Relaxed structures: TiCo2

In TiCo2, one Ti atom in 8 was replaced by Nb or Hf. All runs used one cell of 24 atoms, in which the atoms and the lattice relaxed.

TiCo2 (Fd-3m), relaxed in SG4 (VASP):
{"group": "Fd-3m", "origin": 2, "cell": {"a": 6.553}, "sites": [["Co", "16d", 0, 0, 0.5], ["Ti", "8a", 0.125, 0.125, 0.125]]}

TiCo2 (Fd-3m), relaxed in r2SCAN+rVV10 (our DFT code):
{"group": "Fd-3m", "origin": 2, "cell": {"a": 6.56}, "sites": [["Co", "16d", 0, 0, 0.5], ["Ti", "8a", 0.125, 0.125, 0.125]]}

TiCo2 (Fd-3m), relaxed in HSE06 (our DFT code):
{"group": "Fd-3m", "origin": 2, "cell": {"a": 6.545}, "sites": [["Co", "16d", 0, 0, 0.5], ["Ti", "8a", 0.125, 0.125, 0.125]]}

Nb substituting for Ti in TiCo2 (Fd-3m), 1 in 8, relaxed in r2SCAN (our DFT code):
{"group": "P-43m", "cell": {"a": 6.591}, "sites": [["Co", "4e", 0.3749, 0.3749, 0.6251], ["Co", "12i", 0.125, 0.125, 0.6243], ["Nb", "1a", 0, 0, 0], ["Ti", "3c", 0, 0.5, 0.5], ["Ti", "4e", 0.2526, 0.2526, 0.2526]]}

Nb substituting for Ti in TiCo2 (Fd-3m), 1 in 8, relaxed in PBEsol (our DFT code):
{"group": "P-43m", "cell": {"a": 6.565}, "sites": [["Co", "4e", 0.375, 0.375, 0.625], ["Co", "12i", 0.125, 0.125, 0.6244], ["Nb", "1a", 0, 0, 0], ["Ti", "3c", 0, 0.5, 0.5], ["Ti", "4e", 0.2524, 0.2524, 0.2524]]}

Nb substituting for Ti in TiCo2 (Fd-3m), 1 in 8, relaxed in SG4 (VASP):
{"group": "P-43m", "cell": {"a": 6.564}, "sites": [["Co", "4e", 0.375, 0.375, 0.625], ["Co", "12i", 0.1249, 0.1249, 0.6245], ["Nb", "1a", 0, 0, 0], ["Ti", "3c", 0, 0.5, 0.5], ["Ti", "4e", 0.2523, 0.2523, 0.2523]]}

Nb substituting for Ti in TiCo2 (Fd-3m), 1 in 8, relaxed in r2SCAN+rVV10 (our DFT code):
{"group": "P-43m", "cell": {"a": 6.572}, "sites": [["Co", "4e", 0.375, 0.375, 0.625], ["Co", "12i", 0.125, 0.125, 0.6243], ["Nb", "1a", 0, 0, 0], ["Ti", "3c", 0, 0.5, 0.5], ["Ti", "4e", 0.2526, 0.2526, 0.2526]]}

Nb substituting for Ti in TiCo2 (Fd-3m), 1 in 8, relaxed in HSE06 (our DFT code):
{"group": "P-43m", "cell": {"a": 6.558}, "sites": [["Co", "4e", 0.3749, 0.3749, 0.6251], ["Co", "12i", 0.1248, 0.1248, 0.6244], ["Nb", "1a", 0, 0, 0], ["Ti", "3c", 0, 0.5, 0.5], ["Ti", "4e", 0.2536, 0.2536, 0.2536]]}

Hf substituting for Ti in TiCo2 (Fd-3m), 1 in 8, relaxed in r2SCAN (our DFT code):
{"group": "P-43m", "cell": {"a": 6.607}, "sites": [["Co", "4e", 0.3749, 0.3749, 0.6251], ["Co", "12i", 0.1265, 0.1265, 0.6216], ["Hf", "1a", 0, 0, 0], ["Ti", "3c", 0, 0.5, 0.5], ["Ti", "4e", 0.2556, 0.2556, 0.2556]]}

Hf substituting for Ti in TiCo2 (Fd-3m), 1 in 8, relaxed in PBEsol (our DFT code):
{"group": "P-43m", "cell": {"a": 6.582}, "sites": [["Co", "4e", 0.375, 0.375, 0.625], ["Co", "12i", 0.1265, 0.1265, 0.6217], ["Hf", "1a", 0, 0, 0], ["Ti", "3c", 0, 0.5, 0.5], ["Ti", "4e", 0.2555, 0.2555, 0.2555]]}

Hf substituting for Ti in TiCo2 (Fd-3m), 1 in 8, relaxed in SG4 (VASP):
{"group": "P-43m", "cell": {"a": 6.581}, "sites": [["Co", "4e", 0.375, 0.375, 0.625], ["Co", "12i", 0.1264, 0.1264, 0.6219], ["Hf", "1a", 0, 0, 0], ["Ti", "3c", 0, 0.5, 0.5], ["Ti", "4e", 0.2554, 0.2554, 0.2554]]}

Hf substituting for Ti in TiCo2 (Fd-3m), 1 in 8, relaxed in r2SCAN+rVV10 (our DFT code):
{"group": "P-43m", "cell": {"a": 6.588}, "sites": [["Co", "4e", 0.3749, 0.3749, 0.6251], ["Co", "12i", 0.1264, 0.1264, 0.6218], ["Hf", "1a", 0, 0, 0], ["Ti", "3c", 0, 0.5, 0.5], ["Ti", "4e", 0.2553, 0.2553, 0.2553]]}

Hf substituting for Ti in TiCo2 (Fd-3m), 1 in 8, relaxed in HSE06 (our DFT code):
{"group": "P-43m", "cell": {"a": 6.578}, "sites": [["Co", "4e", 0.3745, 0.3745, 0.6255], ["Co", "12i", 0.1263, 0.1263, 0.6212], ["Hf", "1a", 0, 0, 0], ["Ti", "3c", 0, 0.5, 0.5], ["Ti", "4e", 0.2575, 0.2575, 0.2575]]}
